Computed properties of YMnSe3 (P63/mmc)

YMnSe3 was derived from YMnO3 (P63/mmc) by replacing O by Se.

Method
We optimised the atoms and lattice with plane-wave PBE in Quantum ESPRESSO, keeping the symmetry.

Computing times, on virtual CPUs of a shared server
Method | k-points | One run
PBE (Quantum ESPRESSO) | 9×9×3 | 2.5 min on 8 CPUs
revTPSS (VASP) | 9×9×3 | not given
One run is the wall time to compute the 10-atom cell from scratch, at fixed geometry with those k-points, plus any analysis of its bands, orbitals and charges, which differs between methods.

A machine-learned potential finds that this structure, once disturbed, distorts and gains at least 55 meV per atom. The density of states is a broadened average over interpolated bands, and can be 20% or more from the value at the Fermi level itself. The orbitals' densities at the program's own Fermi level add up to more than the PBE density of states. Two such values in three are over 10% too low, and some by half. The formation energy's elemental references include antiferromagnetic fcc Mn. The spins were started parallel, and another order may lie lower.

Structure
data_YMnSe3
_symmetry_space_group_name_H-M 'P63/mmc'
_symmetry_Int_Tables_number 194
_cell_length_a 4.361
_cell_length_b 4.361
_cell_length_c 15.659
_cell_angle_alpha 90
_cell_angle_beta 90
_cell_angle_gamma 120
loop_
_atom_site_label
_atom_site_fract_x
_atom_site_fract_y
_atom_site_fract_z
Se1 0.3333 0.6667 0.0898
Se2 0 0 0.25
Mn1 0.3333 0.6667 0.25
Y1 0 0 0

Properties
Formation energy (eV/atom): PBE gives −1.078
Spin moment per atom (μB): PBE gives 0.80
Volume per atom (Å³): PBE gives 25.79
Density of states at E_F (states/eV per atom): PBE gives 0.21

It has no band gap in PBE, and the states at the Fermi level are mainly Se p and Mn d.